Relaxed structures: KYCrO3

In KYCrO3, every Y atom was replaced by V, Sb, La or Bi. Each began in the structure of KYCrO3, and the atoms and the lattice relaxed within its symmetry.

KLaCrO3 (Imm2), held on the lattice of KYCrO3, spin-polarized, relaxed in PBEsol:
{"group": "Imm2", "cell": {"a": 3.392, "b": 3.813, "c": 12.207}, "sites": [["Cr", "2b", 0, 0.5, 0.0076], ["K", "2b", 0, 0.5, 0.646], ["La", "2b", 0, 0.5, 0.3458], ["O", "2a", 0, 0, 0.9916], ["O", "2b", 0, 0.5, 0.1614], ["O", "2b", 0, 0.5, 0.8475]]}
